Monoclinic Rb2Ge3Te5 from first principles

The starting structure is a calculated one from the Alexandria database (agm005592190).

Method
The geometry is from r2SCAN (500 eV cutoff) under symmetry constraints. Values from the hybrid HSE06, PBEsol and the machine-learned potential PET-MAD-S 1.6 follow a separate relaxation.

Computing times, on virtual CPUs of a shared AMD EPYC server
Method | k-points | One run
r2SCAN | 6×6×6 | 2 min on 2 CPUs
PBEsol | 6×6×6 | 2.3 min on 1 CPU
r2SCAN+SOC | 6×6×6 | 1.9 min on 6 CPUs
HSE06 | 4×4×4 | 63 s on 4 CPUs
HISS | 4×4×4 | 66 s on 4 CPUs
PET-MAD-S 1.6 | n/a | under 1 s on 1 CPU
One run is the wall time to compute the 10-atom cell from scratch, at fixed geometry with those k-points, plus any analysis of its bands, orbitals and charges, which differs between methods. Semilocal runs correct the energies, forces and stresses of HSE06 and HISS for a coarse k-mesh, and a single run's time leaves them out.

Spin-orbit coupling is left out of the properties listed below, though the crystal holds Te. The HSE06 k-mesh is coarse, which can put its gap about 0.1 eV off.

Structure
The crystal is monoclinic (C2/m). Its primitive cell in POSCAR format:
Rb2Ge3Te5
1.0
0 -4.3459 0
-8.4828 2.1729 0.0763
-3.0616 2.1729 -9.8735
Ge Rb Te
3 2 5
Direct
0 0 0
0.5483 0.7937 0.3029
0.4517 0.2063 0.6971
0.8196 0.3809 0.2584
0.1804 0.6191 0.7416
0.5 0.5 0.5
0.8556 0 0.7111
0.1444 0 0.2889
0.5965 0.2537 0.9393
0.4035 0.7463 0.0607

Stability
At 0 K, PBEsol finds no imaginary vibration at the zone centre.

Properties
Band gap (eV): r2SCAN gives 0.11, HSE06 gives 0.29, PBEsol gives 0.00
Formation energy (eV/atom): r2SCAN gives −0.457, HSE06 gives −0.434, PBEsol gives −0.379, PET-MAD-S 1.6 gives −0.476
Volume per atom (Å³): r2SCAN gives 36.50, HSE06 gives 36.77, PBEsol gives 35.04, PET-MAD-S 1.6 gives 36.40
Bulk modulus (GPa): r2SCAN gives 19, PBEsol gives 19, PET-MAD-S 1.6 gives 18
Shear modulus (GPa): r2SCAN gives 8, PBEsol gives 8, PET-MAD-S 1.6 gives 8
Debye temperature from elasticity (K): r2SCAN gives 134, PBEsol gives 129, PET-MAD-S 1.6 gives 128